LaB2O4Br (P-1)

This crystal was derived from LaB2O4Cl (P-1) by replacing Cl by Br.

Method
We optimised the atoms and lattice with plane-wave r2SCAN in VASP, keeping the symmetry. We then ran the hybrid HSE06@PBE (GPAW) on the result. For comparison we relaxed it with PBEsol (Quantum ESPRESSO) and the machine-learned potential MACE-MPA-0.

Computing times, on virtual CPUs of a shared server
Method | k-points | One run
r2SCAN (VASP) | 6×4×3 | not given
PBEsol (Quantum ESPRESSO) | 6×4×3 | 3.3 min on 8 CPUs
r2SCAN+rVV10 (VASP) | 6×4×3 | not given
HSE06@PBE (GPAW) | 4×2×2 | not given
MACE-MPA-0 | n/a | under 1 s on 1 CPU
One run is the wall time to compute the 16-atom cell from scratch, at fixed geometry with those k-points, plus any analysis of its bands, orbitals and charges, which differs between methods.

The formation energy's elemental references include the Br2 molecule. In r2SCAN, the valence edge lies off the points of symmetry and was only roughly located, which at times puts the hole mass 10% or more off.

Structure
Triclinic, P-1 (No. 2), with a = 4.247 Å, b = 6.660 Å, c = 8.483 Å, α = 82.0°, β = 89.4°, γ = 72.0°
B 2i (0.164, 0.351, 0.860), 2i (0.440, 0.436, 0.184)
O 2i (0.102, 0.464, 0.168), 2i (0.525, 0.623, 0.171), 2i (0.637, 0.236, 0.201), 2i (0.161, 0.155, 0.922)
Br 2i (0.143, 0.215, 0.542)
La 2i (0.215, 0.032, 0.213)

Stability
At 0 K, MACE-MPA-0 finds no imaginary vibration in a supercell of 64 atoms.

Properties
Property | r2SCAN | HSE06@PBE | PBEsol | MACE-MPA-0
Band gap (eV) | 4.05 | 6.01 | 3.71 | n/a
Formation energy (eV/atom) | −2.933 | n/a | −2.742 | −2.826
Volume per atom (Å³) | 14.12 | n/a | 13.86 | 14.52
Bulk modulus (GPa) | n/a | n/a | n/a | 66
Harmonic-mean hole mass (m_e) | 1.57 | n/a | 1.53 | n/a

In r2SCAN the gap is direct; the valence edge is mainly Br p; the conduction edge is mainly La f.